Relaxed structures: Si2CGe

A uniaxial stress strained Si2CGe along [001]. Positive strain is tensile. Indices refer to the conventional cell of the ordered crystal (Fmm2). The atoms and the rest of the lattice relaxed, so that the only stress is the imposed one.

Si2CGe (Fmm2), relaxed in SCAN+rVV10 (VASP):
{"group": "Fmm2", "cell": {"a": 3.492, "b": 8.825, "c": 8.429}, "sites": [["C", "4a", 0, 0, 0.1653], ["Ge", "4a", 0, 0, 0.7941], ["Si", "8c", 0, 0.1677, 0.0203]]}

Si2CGe (Fmm2), relaxed in LDA (SIESTA):
{"group": "Fmm2", "cell": {"a": 3.472, "b": 8.837, "c": 8.436}, "sites": [["C", "4a", 0, 0, 0.1654], ["Ge", "4a", 0, 0, 0.7934], ["Si", "8c", 0, 0.167, 0.0206]]}

Si2CGe (Fmm2), -0.8% uniaxial strain along [001], relaxed in r2SCAN (our DFT code):
{"group": "Fmm2", "cell": {"a": 3.498, "b": 8.869, "c": 8.4}, "sites": [["C", "4a", 0, 0, 0.1655], ["Ge", "4a", 0, 0, 0.7936], ["Si", "8c", 0, 0.1677, 0.0204]]}

Si2CGe (Fmm2), -0.8% uniaxial strain along [001], relaxed in PBEsol (our DFT code):
{"group": "Fmm2", "cell": {"a": 3.484, "b": 8.875, "c": 8.388}, "sites": [["C", "4a", 0, 0, 0.8344], ["Ge", "4a", 0, 0, 0.2071], ["Si", "8c", 0, 0.1672, 0.9793]]}

Si2CGe (Fmm2), -0.8% uniaxial strain along [001], relaxed in SCAN+rVV10 (VASP):
{"group": "Fmm2", "cell": {"a": 3.496, "b": 8.849, "c": 8.362}, "sites": [["C", "4a", 0, 0, 0.1652], ["Ge", "4a", 0, 0, 0.794], ["Si", "8c", 0, 0.1681, 0.0204]]}

Si2CGe (Fmm2), -0.8% uniaxial strain along [001], relaxed in HSE06 (our DFT code):
{"group": "Fmm2", "cell": {"a": 3.491, "b": 8.859, "c": 8.392}, "sites": [["C", "4a", 0, 0, 0.1658], ["Ge", "4a", 0, 0, 0.793], ["Si", "8c", 0, 0.1674, 0.0206]]}

Si2CGe (Fmm2), -1.6% uniaxial strain along [001], relaxed in r2SCAN (our DFT code):
{"group": "Fmm2", "cell": {"a": 3.503, "b": 8.892, "c": 8.332}, "sites": [["C", "4a", 0, 0, 0.1655], ["Ge", "4a", 0, 0, 0.7934], ["Si", "8c", 0, 0.168, 0.0205]]}

Si2CGe (Fmm2), -1.6% uniaxial strain along [001], relaxed in PBEsol (our DFT code):
{"group": "Fmm2", "cell": {"a": 3.491, "b": 8.897, "c": 8.32}, "sites": [["C", "4a", 0, 0, 0.1656], ["Ge", "4a", 0, 0, 0.7927], ["Si", "8c", 0, 0.1676, 0.0209]]}

Si2CGe (Fmm2), -1.6% uniaxial strain along [001], relaxed in SCAN+rVV10 (VASP):
{"group": "Fmm2", "cell": {"a": 3.501, "b": 8.873, "c": 8.294}, "sites": [["C", "4a", 0, 0, 0.8349], ["Ge", "4a", 0, 0, 0.2061], ["Si", "8c", 0, 0.1684, 0.9795]]}

Si2CGe (Fmm2), -1.6% uniaxial strain along [001], relaxed in HSE06 (our DFT code):
{"group": "Fmm2", "cell": {"a": 3.496, "b": 8.881, "c": 8.324}, "sites": [["C", "4a", 0, 0, 0.1658], ["Ge", "4a", 0, 0, 0.7928], ["Si", "8c", 0, 0.1678, 0.0207]]}

Si2CGe (Fmm2), -2.4% uniaxial strain along [001], relaxed in r2SCAN (our DFT code):
{"group": "Fmm2", "cell": {"a": 3.508, "b": 8.915, "c": 8.264}, "sites": [["C", "4a", 0, 0, 0.1654], ["Ge", "4a", 0, 0, 0.7933], ["Si", "8c", 0, 0.1684, 0.0207]]}

Si2CGe (Fmm2), -2.4% uniaxial strain along [001], relaxed in PBEsol (our DFT code):
{"group": "Fmm2", "cell": {"a": 3.497, "b": 8.92, "c": 8.252}, "sites": [["C", "4a", 0, 0, 0.1655], ["Ge", "4a", 0, 0, 0.7925], ["Si", "8c", 0, 0.168, 0.021]]}

Si2CGe (Fmm2), -2.4% uniaxial strain along [001], relaxed in SCAN+rVV10 (VASP):
{"group": "Fmm2", "cell": {"a": 3.506, "b": 8.895, "c": 8.227}, "sites": [["C", "4a", 0, 0, 0.1651], ["Ge", "4a", 0, 0, 0.7937], ["Si", "8c", 0, 0.1688, 0.0206]]}

Si2CGe (Fmm2), -2.4% uniaxial strain along [001], relaxed in HSE06 (our DFT code):
{"group": "Fmm2", "cell": {"a": 3.5, "b": 8.904, "c": 8.256}, "sites": [["C", "4a", 0, 0, 0.1657], ["Ge", "4a", 0, 0, 0.7927], ["Si", "8c", 0, 0.1681, 0.0208]]}

Si2CGe (Fmm2), -2.4% uniaxial strain along [001], relaxed in LDA (SIESTA):
{"group": "Fmm2", "cell": {"a": 3.49, "b": 8.899, "c": 8.233}, "sites": [["C", "4a", 0, 0, 0.1652], ["Ge", "4a", 0, 0, 0.7928], ["Si", "8c", 0, 0.1682, 0.021]]}

Si2CGe (Fmm2), -2.4% uniaxial strain along [001], other dimensions held, relaxed in r2SCAN (our DFT code):
{"group": "Fmm2", "cell": {"a": 3.493, "b": 8.849, "c": 8.264}, "sites": [["C", "4a", 0, 0, 0.1659], ["Ge", "4a", 0, 0, 0.7931], ["Si", "8c", 0, 0.1682, 0.0205]]}

Si2CGe (Fmm2), -2.4% uniaxial strain along [001], other dimensions held, relaxed in PBEsol (our DFT code):
{"group": "Fmm2", "cell": {"a": 3.478, "b": 8.853, "c": 8.252}, "sites": [["C", "4a", 0, 0, 0.834], ["Ge", "4a", 0, 0, 0.2075], ["Si", "8c", 0, 0.1677, 0.9792]]}

Si2CGe (Fmm2), -2.4% uniaxial strain along [001], other dimensions held, relaxed in SCAN+rVV10 (VASP):
{"group": "Fmm2", "cell": {"a": 3.492, "b": 8.826, "c": 8.227}, "sites": [["C", "4a", 0, 0, 0.1656], ["Ge", "4a", 0, 0, 0.7935], ["Si", "8c", 0, 0.1686, 0.0205]]}

Si2CGe (Fmm2), -2.4% uniaxial strain along [001], other dimensions held, relaxed in HSE06 (our DFT code):
{"group": "Fmm2", "cell": {"a": 3.487, "b": 8.837, "c": 8.256}, "sites": [["C", "4a", 0, 0, 0.1662], ["Ge", "4a", 0, 0, 0.7926], ["Si", "8c", 0, 0.1679, 0.0206]]}
